Relaxed structures from a DFT study of Mg on Ga's site in GaN (P63mc)

They can include metastable forms and reference structures, such as a clean host or a free molecule. Learned potentials proposed many of the starting structures, and made any amorphous part.

A periodic cell (Ga35MgN36, charge -1), relaxed in DD-RSH-CAM:
72
Lattice="9.5516 0 0 4.7758 8.2719 0 0 0 10.3689" pbc="T T T"
N 4.779 4.597 1.947
N 9.554 7.353 1.944
N 12.736 7.353 1.95
N 3.186 1.838 1.95
N 6.369 1.838 1.95
N 9.554 1.839 2.021
N 7.962 4.597 1.95
N 11.145 4.596 1.951
N 6.371 7.354 1.95
Ga 1.579 0.929 2.589
Ga 4.777 0.921 2.579
Ga 7.976 0.929 2.588
Ga 3.184 3.676 2.579
Ga 6.373 3.676 2.579
Ga 9.553 3.661 2.59
Ga 4.778 6.439 2.579
Ga 7.961 6.434 2.58
Ga 11.146 6.433 2.58
N 4.782 0.921 4.536
N 3.191 3.681 4.536
N 6.372 3.68 4.536
N 4.782 6.436 4.536
N 7.967 6.438 4.537
N 11.148 6.439 4.537
N 1.604 0.92 4.553
N 7.959 0.919 4.551
N 9.558 3.687 4.554
Ga 3.191 1.842 5.18
Ga 6.372 1.842 5.18
Ga 9.557 1.842 5.184
Ga 4.782 4.599 5.179
Ga 7.965 4.601 5.18
Ga 11.15 4.601 5.18
Ga 6.374 7.356 5.18
Ga 9.557 7.357 5.181
Ga 12.74 7.356 5.18
N 3.192 1.843 7.125
N 6.364 1.843 7.125
N 9.553 1.838 7.137
N 4.778 4.596 7.131
N 7.957 4.598 7.126
N 11.152 4.599 7.125
N 6.369 7.348 7.125
N 12.738 7.346 7.125
N 9.554 7.353 7.134
Ga 1.601 0.917 7.787
Ga 4.778 0.923 7.779
Ga 7.954 0.915 7.786
Ga 3.184 3.676 7.776
Ga 6.372 3.677 7.775
Ga 9.555 3.685 7.788
Ga 4.778 6.436 7.775
Ga 7.959 6.433 7.779
Ga 11.148 6.433 7.78
N 1.663 0.889 9.699
N 4.782 0.926 9.726
N 7.903 0.888 9.699
N 3.193 3.683 9.727
N 6.374 3.682 9.727
N 9.56 3.755 9.7
N 4.782 6.438 9.727
N 7.965 6.437 9.726
N 11.152 6.437 9.727
Ga 3.182 1.831 10.356
Ga 6.383 1.83 10.356
Mg 9.557 1.842 10.351
Ga 4.783 4.601 10.36
Ga 7.982 4.6 10.356
Ga 11.135 4.599 10.356
Ga 6.381 7.372 10.356
Ga 9.558 7.357 10.353
Ga 12.735 7.372 10.356

A periodic cell (Ga35MgN36, net moment 1 μB), relaxed in DD-RSH-CAM:
72
Lattice="9.5516 0 0 4.7758 8.2719 0 0 0 10.3689" pbc="T T T"
N 3.194 1.843 1.941
N 6.364 1.845 1.942
N 4.776 4.595 1.946
N 7.956 4.599 1.945
N 11.153 4.601 1.942
N 6.369 7.347 1.943
N 12.74 7.347 1.943
N 9.553 7.353 1.938
N 9.553 1.841 2.148
Ga 1.658 0.886 2.594
Ga 4.78 0.918 2.578
Ga 7.9 0.886 2.6
Ga 3.187 3.679 2.582
Ga 6.366 3.681 2.582
Ga 9.555 3.748 2.601
Ga 4.779 6.43 2.582
Ga 7.964 6.436 2.579
Ga 11.144 6.437 2.578
N 1.597 0.925 4.545
N 4.782 0.923 4.532
N 3.193 3.684 4.535
N 6.373 3.684 4.536
N 4.783 6.438 4.535
N 7.968 6.441 4.533
N 11.15 6.441 4.532
N 7.968 0.926 4.55
N 9.558 3.683 4.55
Ga 6.366 1.849 5.18
Ga 9.559 1.846 5.202
Ga 3.198 1.85 5.177
Ga 4.783 4.601 5.182
Ga 7.958 4.606 5.182
Ga 11.159 4.606 5.179
Ga 6.373 7.348 5.179
Ga 12.742 7.348 5.179
Ga 9.559 7.359 5.176
N 3.187 1.841 7.122
N 6.367 1.839 7.125
N 4.779 4.597 7.133
N 7.958 4.598 7.126
N 11.147 4.596 7.124
N 6.37 7.349 7.123
N 9.554 7.353 7.127
N 12.736 7.352 7.123
N 9.554 1.838 7.152
Ga 1.607 0.912 7.785
Ga 4.777 0.92 7.769
Ga 7.95 0.913 7.786
Ga 3.185 3.677 7.771
Ga 6.372 3.675 7.771
Ga 9.553 3.69 7.786
Ga 4.777 6.438 7.77
Ga 7.963 6.435 7.772
Ga 11.145 6.433 7.77
N 1.667 0.884 9.715
N 4.783 0.924 9.718
N 7.9 0.885 9.718
N 3.194 3.683 9.724
N 6.373 3.682 9.724
N 9.558 3.756 9.719
N 4.782 6.438 9.723
N 7.966 6.436 9.72
N 11.15 6.437 9.719
Mg 9.558 1.837 10.25
Ga 3.194 1.834 10.343
Ga 6.37 1.835 10.345
Ga 7.971 4.606 10.347
Ga 11.144 4.606 10.346
Ga 6.384 7.357 10.345
Ga 9.557 7.357 10.345
Ga 12.731 7.356 10.346
Ga 4.783 4.601 10.356

A periodic cell (Ga35MgN36, charge +1), relaxed in DD-RSH-CAM:
72
Lattice="9.5516 0 0 4.7758 8.2719 0 0 0 10.3689" pbc="T T T"
Ga 6.468 1.919 0.187
Ga 12.853 7.4 0.187
N 8.308 1.121 0.323
N 9.204 1.636 1.676
N 3.079 1.808 1.92
N 11.067 4.519 1.92
N 4.719 4.562 1.941
N 7.88 4.583 1.923
N 6.317 7.288 1.922
N 9.511 7.329 1.946
N 6.232 1.835 2.101
N 12.666 7.237 2.101
Ga 1.494 0.836 2.469
Ga 9.432 3.631 2.469
Ga 4.657 0.882 2.613
Ga 3.127 3.643 2.57
Ga 6.298 3.683 2.62
Ga 11.052 6.349 2.612
Ga 4.747 6.37 2.619
Ga 7.926 6.414 2.573
Ga 7.769 0.808 2.687
N 1.543 0.91 4.449
N 9.518 3.641 4.451
N 3.167 3.668 4.523
N 7.946 6.427 4.524
N 4.727 0.893 4.556
N 7.924 0.9 4.634
N 6.339 3.688 4.559
N 4.771 6.405 4.558
N 11.095 6.407 4.555
Ga 3.149 1.833 5.148
Ga 9.564 1.846 5.131
Ga 6.292 1.858 5.144
Ga 11.121 4.57 5.148
Ga 12.713 7.278 5.144
Ga 4.752 4.582 5.209
Ga 7.941 4.593 5.154
Ga 6.355 7.34 5.153
Ga 9.525 7.339 5.204
N 3.229 1.85 7.098
N 6.377 1.863 7.126
N 7.959 4.61 7.099
N 11.178 4.627 7.098
N 6.38 7.345 7.098
N 12.761 7.348 7.125
N 9.608 1.871 7.151
N 4.79 4.603 7.156
N 9.578 7.367 7.156
Ga 7.99 0.936 7.332
Ga 1.686 0.888 7.738
Ga 9.572 3.773 7.738
Ga 4.809 0.93 7.799
Ga 3.195 3.682 7.763
Ga 6.389 3.695 7.79
Ga 4.802 6.443 7.789
Ga 7.979 6.445 7.767
Ga 11.17 6.456 7.8
N 1.83 0.864 9.638
N 9.622 3.913 9.638
N 3.222 3.699 9.717
N 6.42 3.687 9.743
N 4.81 6.474 9.742
N 8.015 6.466 9.712
N 4.959 0.965 9.756
N 11.273 6.568 9.757
Mg 9.882 2.03 10.072
Ga 3.3 1.846 10.337
Ga 8.003 4.641 10.334
Ga 11.208 4.693 10.338
Ga 6.427 7.369 10.333
Ga 4.808 4.615 10.358
Ga 9.605 7.384 10.362
